Relaxed structures: TiNi2Si2

Films of TiNi2Si2 with (100) faces were cut to different thicknesses. Each has the bulk's composition, and bare surfaces. Indices refer to the conventional cell of the ordered crystal (P4/nmm). The in-plane lattice was held at the bulk's, and all atoms relaxed.

TiNi2Si2 (P4/nmm), relaxed in PBEsol (VASP):
{"group": "P4/nmm", "origin": 2, "cell": {"a": 3.572, "c": 9.908}, "sites": [["Ni", "2a", 0.25, 0.75, 0], ["Ni", "2c", 0.25, 0.25, 0.3591], ["Si", "2b", 0.25, 0.75, 0.5], ["Si", "2c", 0.25, 0.25, 0.1395], ["Ti", "2c", 0.25, 0.25, 0.7657]]}

The (100) surface of TiNi2Si2 (P4/nmm), 3.6 Å film, relaxed in r2SCAN (VASP):
10
Lattice="3.5793 0 0 0 9.9394 0 0 0 14.7858" pbc="T T F"
Ni 0 3.926 6.27
Si 1.79 5.277 6.289
Si 0 1.563 6.644
Ni 1.79 0.282 6.676
Ti 0 7.018 6.939
Ti 1.79 2.922 7.847
Si 1.79 8.376 8.142
Ni 0 9.657 8.11
Si 0 4.663 8.497
Ni 1.79 6.014 8.516

The (100) surface of TiNi2Si2 (P4/nmm), 3.6 Å film, relaxed in PBEsol (VASP):
10
Lattice="3.5718 0 0 0 9.9079 0 0 0 14.7858" pbc="T T F"
Ni 0 3.9 6.269
Si 1.786 5.266 6.302
Si 0 1.538 6.587
Ni 1.786 0.249 6.667
Ti 0 7.026 6.974
Ti 1.786 2.882 7.812
Ni 0 9.659 8.119
Si 1.786 8.37 8.199
Si 0 4.641 8.484
Ni 1.786 6.008 8.517

The (100) surface of TiNi2Si2 (P4/nmm), 5.4 Å film, relaxed in r2SCAN (VASP):
15
Lattice="3.5793 0 0 0 9.9394 0 0 0 16.5715" pbc="T T F"
Si 1.79 5.175 6.158
Ni 0 3.78 6.332
Ti 0 7.104 6.702
Ni 1.79 0.204 6.838
Si 0 1.524 6.954
Ti 1.79 2.934 8.286
Si 0 4.855 8.286
Ni 1.79 6.065 8.286
Si 1.79 8.283 8.286
Ni 0 9.522 8.286
Si 0 1.524 9.618
Ni 1.79 0.204 9.734
Ti 0 7.104 9.87
Ni 0 3.78 10.24
Si 1.79 5.175 10.414

The (100) surface of TiNi2Si2 (P4/nmm), 5.4 Å film, relaxed in PBEsol (VASP):
15
Lattice="3.5718 0 0 0 9.9079 0 0 0 16.5715" pbc="T T F"
Si 1.786 5.167 6.158
Ni 0 3.765 6.326
Ti 0 7.091 6.71
Ni 1.786 0.198 6.846
Si 0 1.525 6.951
Ti 1.786 2.925 8.286
Si 0 4.833 8.286
Ni 1.786 6.036 8.286
Si 1.786 8.245 8.286
Ni 0 9.491 8.286
Si 0 1.525 9.621
Ni 1.786 0.198 9.726
Ti 0 7.091 9.862
Ni 0 3.765 10.246
Si 1.786 5.167 10.413

The (100) surface of TiNi2Si2 (P4/nmm), 7.1 Å film, relaxed in r2SCAN (VASP):
20
Lattice="3.5793 0 0 0 9.9394 0 0 0 18.3573" pbc="T T F"
Ni 0 3.84 6.385
Si 1.79 5.282 6.358
Si 0 1.513 6.467
Ni 1.79 0.2 6.577
Ti 0 7.283 6.82
Ti 1.79 2.409 8.203
Ni 0 0.034 8.263
Si 0 5.019 8.254
Si 1.79 8.585 8.251
Ni 1.79 6.389 8.447
Ni 0 3.55 9.91
Si 0 1.354 10.106
Si 1.79 4.921 10.103
Ni 1.79 9.906 10.094
Ti 0 7.531 10.154
Ti 1.79 2.656 11.537
Ni 0 9.74 11.78
Si 1.79 8.426 11.89
Si 0 4.658 12
Ni 1.79 6.1 11.972

The (100) surface of TiNi2Si2 (P4/nmm), 7.1 Å film, relaxed in PBEsol (VASP):
20
Lattice="3.5718 0 0 0 9.9079 0 0 0 18.3573" pbc="T T F"
Ni 0 3.803 6.378
Si 1.786 5.258 6.358
Si 0 1.492 6.476
Ni 1.786 0.165 6.582
Ti 0 7.279 6.834
Ti 1.786 2.416 8.198
Si 0 4.994 8.242
Ni 0 0.029 8.265
Si 1.786 8.55 8.275
Ni 1.786 6.365 8.443
Ni 0 3.543 9.914
Si 0 1.358 10.082
Si 1.786 4.914 10.115
Ni 1.786 9.879 10.092
Ti 0 7.492 10.16
Ti 1.786 2.629 11.523
Ni 0 9.743 11.775
Si 1.786 8.416 11.882
Si 0 4.65 11.999
Ni 1.786 6.105 11.979
